Relaxed structures: CrFeBr6

In a sheet of CrFeBr6, every Fe atom was replaced by Al, Ni or Ga. Each began in the structure of CrFeBr6, and the atoms and the in-plane lattice relaxed within its symmetry.

A sheet of CrFeBr6, spin-polarized, relaxed in PBEsol (GPAW):
8
Lattice="6.3656 0 0 -3.1828 5.5127 0 0 0 15.9018" pbc="T T F"
Br 2.073 0.159 6.515
Br 5.192 1.716 6.515
Br 2.284 3.638 6.515
Fe 0 0 7.95
Cr 3.183 1.838 7.95
Br 4.293 0.159 9.386
Br 1.174 1.716 9.386
Br 4.082 3.638 9.386

A sheet of CrAlBr6, spin-polarized, relaxed in PBEsol (GPAW):
8
Lattice="6.3212 0 0 -3.1606 5.4743 0 0 0 15.8004" pbc="T T F"
Br 2.04 0.13 6.469
Br 5.189 1.702 6.469
Br 2.253 3.642 6.469
Al 0 0 7.9
Cr 3.161 1.825 7.9
Br 4.281 0.13 9.331
Br 1.133 1.702 9.331
Br 4.068 3.642 9.331

A sheet of CrNiBr6, spin-polarized, relaxed in PBEsol (GPAW):
8
Lattice="6.2182 0 0 -3.1091 5.3851 0 0 0 15.8377" pbc="T T F"
Br 1.984 0.11 6.518
Br 5.131 1.663 6.518
Br 2.212 3.612 6.518
Ni 0 0 7.919
Cr 3.109 1.795 7.919
Br 4.234 0.11 9.319
Br 1.087 1.663 9.319
Br 4.006 3.612 9.319

A sheet of CrGaBr6, spin-polarized, relaxed in PBEsol (GPAW):
8
Lattice="6.3702 0 0 -3.1851 5.5168 0 0 0 15.8492" pbc="T T F"
Br 2.084 0.146 6.483
Br 5.202 1.732 6.483
Br 2.269 3.639 6.483
Ga 0 0 7.925
Cr 3.185 1.839 7.925
Br 4.286 0.146 9.366
Br 1.169 1.732 9.366
Br 4.101 3.639 9.366

A sheet of CrAlBr6, held on the lattice of CrFeBr6, spin-polarized, relaxed in PBEsol (GPAW):
8
Lattice="6.3669 0 0 -3.1835 5.5139 0 0 0 15.9018" pbc="T T F"
Br 2.049 0.143 6.524
Br 5.219 1.703 6.524
Br 2.283 3.669 6.524
Al 0 0 7.95
Cr 3.183 1.838 7.95
Br 4.318 0.143 9.377
Br 1.148 1.703 9.377
Br 4.084 3.669 9.377
